Relaxed structures: FeP4

Films of FeP4 with (001) faces were cut to different thicknesses. Each has the bulk's composition, and bare surfaces. The in-plane lattice was held at the bulk's, and all atoms relaxed.

The (001) surface of FeP4 (C2/c), 8.2 Å film, relaxed in PBEsol (GPAW) (doubtful):
15
Lattice="5.7454 0.0006 0 -2.198 4.5189 0 0 0 19.5994" pbc="T T F"
P 2.53 3.957 6.61
P -0.183 2.543 6.667
P 3.477 2.08 7.321
Fe 0.523 4.507 7.366
P 0.609 0.674 7.492
P 3.838 2.76 9.406
P 0.921 4.133 9.398
Fe 1.055 0.264 9.8
P 4.736 0.914 10.193
P 1.818 2.29 10.202
P -1.096 4.179 12.108
Fe 1.866 1.746 12.233
P 3.978 1.049 12.278
P -0.115 2.403 12.932
P 2.672 3.664 12.99

The (001) surface of FeP4 (C2/c), 13.7 Å film, relaxed in PBEsol (GPAW) (doubtful):
25
Lattice="5.7454 0.0006 0 -2.198 4.5189 0 0 0 25.0909" pbc="T T F"
P 2.25 3.823 6.588
P -0.463 2.431 6.67
P 3.194 1.957 7.321
Fe 0.251 4.386 7.423
P 0.336 0.553 7.455
P 3.561 2.663 9.395
P 0.684 3.992 9.441
Fe 0.804 0.152 9.732
P 4.517 0.845 10.17
P 1.603 2.166 10.312
P 1.067 0.021 11.972
P 3.934 1.292 12.282
Fe 1.891 2.018 12.545
P -0.151 2.744 12.809
P 2.715 4.016 13.119
P 2.18 1.871 14.779
P -0.735 3.192 14.921
Fe 2.978 3.885 15.359
P 3.099 0.045 15.65
P 0.222 1.374 15.696
P 3.446 3.483 17.636
Fe 1.333 4.17 17.668
P 0.588 2.08 17.77
P 4.245 1.606 18.421
P 1.533 0.213 18.503

The (001) surface of FeP4 (C2/c), 19.2 Å film, relaxed in PBEsol (GPAW) (doubtful):
35
Lattice="5.7454 0.0006 0 -2.198 4.5189 0 0 0 30.5824" pbc="T T F"
P 2.362 3.878 6.579
P -0.351 2.484 6.674
P 3.304 2.011 7.316
Fe 0.365 4.439 7.419
P 0.449 0.607 7.45
P 3.672 2.718 9.388
P 0.8 4.044 9.438
Fe 0.918 0.204 9.722
P 4.632 0.903 10.161
P 1.718 2.214 10.314
P 1.179 0.06 11.956
P 4.048 1.336 12.284
Fe 2 2.05 12.559
P -0.033 2.794 12.811
P 2.831 4.056 13.086
P 2.314 1.912 14.814
P -0.613 3.29 14.916
Fe 3.107 3.957 15.291
P 0.286 1.443 15.666
P 3.206 0.077 15.769
P 3.015 3.679 17.497
P 0.253 2.205 17.772
Fe 0.923 4.263 18.023
P 3.824 1.796 18.299
P 1.049 0.328 18.627
P 0.879 3.94 20.269
P 3.844 2.523 20.421
Fe 1.002 0.033 20.86
P 1.751 2.089 21.144
P 4.679 0.648 21.194
P -1.17 3.934 23.132
Fe 1.793 1.502 23.163
P 3.895 0.794 23.266
P -0.186 2.146 23.909
P 2.585 3.42 24.004
